Relaxed structures: La3AuS6

In La3AuS6, one La atom in 9 (7-fold site) was replaced by Y, Nd or Hf. All runs used one cell of 30 atoms, in which the atoms and the lattice relaxed.

La3AuS6 (P-1), relaxed in r2SCAN0:
{"group": "P-1", "cell": {"a": 4.549, "b": 6.858, "c": 8.564, "alpha": 91.49, "beta": 102.75, "gamma": 94.78}, "sites": [["Au", "1b", 0, 0, 0.5], ["La", "1a", 0, 0, 0], ["La", "2i", 0.3723, 0.4604, 0.7248], ["S", "2i", 0.1419, 0.2941, 0.3846], ["S", "2i", 0.1608, 0.8146, 0.3057], ["S", "2i", 0.463, 0.7412, 0.9822]]}

Y substituting for La (7-fold site) in La3AuS6 (P-1), 1 in 9, relaxed in HSE06:
30
Lattice="-4.9935 6.8583 0.0435 -2.2147 -6.33 -8.3361 -6.4133 -0.3899 8.2653" pbc="T T T"
La -4.677 -2.805 -6.048
S -6.969 -0.789 -5.849
S -2.443 -4.388 -4.946
Au -8.135 0.341 -4.123
Au -3.632 0.281 -4.122
S -8.869 -1.764 -3.289
S -4.314 -1.752 -3.077
S -4.819 1.579 -2.552
S -9.259 1.511 -2.403
La -6.647 -3.463 -2.291
Y -7.147 3.249 -2.235
S -2.285 -1.842 -0.267
S -11.221 -1.634 -0.162
La -4.541 -0.084 -0.23
S -6.925 -1.661 -0.145
S -2.243 1.68 0.144
S -6.693 1.843 0.107
S -11.483 1.849 0.151
La -9.074 0.28 0.275
La -6.558 -3.198 2.259
La -6.941 3.658 2.279
S -4.312 -1.369 2.428
S -8.855 -1.387 2.589
S -9.284 1.883 3.071
S -4.713 1.904 3.217
Au -5.47 -0.168 4.091
S -11.2 4.653 5.178
S -6.675 1.067 5.674
La -8.93 2.915 6.036
La -11.394 6.281 8.019

Y substituting for La (7-fold site) in La3AuS6 (P-1), 1 in 9, relaxed in PBEsol:
30
Lattice="-5.019 6.8251 0.004 -2.1349 -6.1872 -8.0924 -6.3913 -0.3948 8.0888" pbc="T T T"
La -4.59 -2.678 -5.845
S -6.844 -0.713 -5.678
S -2.371 -4.297 -4.868
Au -3.603 0.336 -4.025
Au -8.079 0.43 -4.018
S -8.802 -1.638 -3.101
S -4.263 -1.687 -2.961
S -4.867 1.598 -2.482
S -9.28 1.625 -2.377
La -6.589 -3.351 -2.219
Y -7.137 3.318 -2.215
S -2.289 -1.781 -0.198
S -6.85 -1.582 -0.081
S -11.182 -1.526 -0.1
La -4.503 0.003 -0.123
S -2.205 1.699 0.11
S -11.402 1.908 0.117
S -6.679 1.885 0.059
La -9.026 0.316 0.223
La -6.92 3.641 2.235
La -6.483 -3.145 2.257
S -4.213 -1.381 2.436
S -8.725 -1.312 2.546
S -9.246 1.92 2.973
S -4.707 1.855 3.052
Au -5.464 -0.171 4.016
S -11.225 4.64 5.104
S -6.722 1.083 5.535
La -8.95 2.904 5.865
La -11.402 6.254 7.817

Y substituting for La (7-fold site) in La3AuS6 (P-1), 1 in 9, relaxed in r2SCAN:
30
Lattice="-5.0204 6.902 0.0385 -2.1704 -6.3232 -8.336 -6.4185 -0.3772 8.2913" pbc="T T T"
La -4.638 -2.767 -6.035
S -6.923 -0.742 -5.841
S -2.404 -4.382 -4.962
Au -3.623 0.306 -4.129
Au -8.12 0.387 -4.121
S -8.852 -1.72 -3.261
S -4.294 -1.745 -3.087
S -4.848 1.579 -2.549
S -9.273 1.563 -2.41
La -6.625 -3.441 -2.285
Y -7.145 3.304 -2.244
S -2.297 -1.836 -0.254
La -4.531 -0.041 -0.182
S -11.217 -1.592 -0.142
S -6.911 -1.634 -0.135
S -6.686 1.892 0.108
S -2.227 1.705 0.151
S -11.468 1.91 0.159
La -9.066 0.313 0.263
La -6.539 -3.181 2.279
La -6.955 3.697 2.293
S -4.281 -1.355 2.463
S -8.809 -1.328 2.605
S -9.289 1.939 3.091
S -4.722 1.913 3.211
Au -5.482 -0.159 4.114
S -11.24 4.692 5.209
S -6.715 1.075 5.69
La -8.959 2.945 6.048
La -11.428 6.339 8.046

Y substituting for La (7-fold site) in La3AuS6 (P-1), 1 in 9, relaxed in r2SCAN0:
30
Lattice="-4.9973 6.8818 0.0512 -2.1707 -6.3276 -8.3531 -6.3986 -0.3678 8.2954" pbc="T T T"
La -4.637 -2.783 -6.05
S -6.922 -0.745 -5.841
S -2.409 -4.391 -4.956
Au -3.61 0.293 -4.13
Au -8.095 0.37 -4.121
S -8.82 -1.727 -3.284
S -4.281 -1.74 -3.099
S -4.811 1.566 -2.561
S -9.224 1.53 -2.408
La -6.601 -3.447 -2.29
Y -7.114 3.28 -2.236
S -2.29 -1.843 -0.267
La -4.522 -0.057 -0.205
S -11.178 -1.602 -0.148
S -6.901 -1.642 -0.145
S -6.656 1.882 0.121
S -2.223 1.696 0.16
S -11.433 1.897 0.169
La -9.035 0.311 0.28
La -6.529 -3.175 2.271
La -6.936 3.69 2.298
S -4.289 -1.338 2.46
S -8.802 -1.33 2.616
S -9.262 1.918 3.103
S -4.711 1.908 3.235
Au -5.461 -0.153 4.114
S -11.186 4.692 5.206
S -6.674 1.069 5.689
La -8.915 2.944 6.064
La -11.385 6.326 8.061
